Relaxed structures: GaBC

In GaBC, every Ga atom was replaced by Si, Zn or In. Each began in the structure of GaBC, and the atoms and the lattice relaxed within its symmetry.

GaBC (P-6m2), unstable to distortion according to a learned potential, relaxed in PBE (Quantum ESPRESSO):
{"group": "P-6m2", "cell": {"a": 2.749, "c": 4.995}, "sites": [["B", "1b", 0, 0, 0.5], ["C", "1d", "1/3", "2/3", 0.5], ["Ga", "1e", "2/3", "1/3", 0]]}

GaBC (P-6m2), unstable to distortion according to a learned potential, relaxed in r2SCAN (VASP):
{"group": "P-6m2", "cell": {"a": 2.733, "c": 5.022}, "sites": [["B", "1b", 0, 0, 0.5], ["C", "1d", "1/3", "2/3", 0.5], ["Ga", "1e", "2/3", "1/3", 0]]}

SiBC (P-6m2), unstable to distortion according to a learned potential, relaxed in PBE (Quantum ESPRESSO):
{"group": "P-6m2", "cell": {"a": 2.715, "c": 4.604}, "sites": [["B", "1b", 0, 0, 0.5], ["C", "1d", "1/3", "2/3", 0.5], ["Si", "1e", "2/3", "1/3", 0]]}

ZnBC (P-6m2), unstable to distortion according to a learned potential, relaxed in PBE (Quantum ESPRESSO) (doubtful):
{"group": "P-6m2", "cell": {"a": 2.725, "c": 4.654}, "sites": [["B", "1b", 0, 0, 0.5], ["C", "1d", "1/3", "2/3", 0.5], ["Zn", "1e", "2/3", "1/3", 0]]}

InBC (P-6m2), unstable to distortion according to a learned potential, relaxed in PBE (Quantum ESPRESSO):
{"group": "P-6m2", "cell": {"a": 2.851, "c": 5.321}, "sites": [["B", "1b", 0, 0, 0.5], ["C", "1d", "1/3", "2/3", 0.5], ["In", "1e", "2/3", "1/3", 0]]}

InBC (P-6m2), unstable to distortion according to a learned potential, relaxed in r2SCAN (VASP):
{"group": "P-6m2", "cell": {"a": 2.834, "c": 5.338}, "sites": [["B", "1b", 0, 0, 0.5], ["C", "1d", "1/3", "2/3", 0.5], ["In", "1e", "2/3", "1/3", 0]]}

SiBC (P-6m2), held on the lattice of GaBC, relaxed in PBE (Quantum ESPRESSO):
{"group": "P-6m2", "cell": {"a": 2.749, "c": 4.995}, "sites": [["B", "1b", 0, 0, 0.5], ["C", "1d", "1/3", "2/3", 0.5], ["Si", "1e", "2/3", "1/3", 0]]}
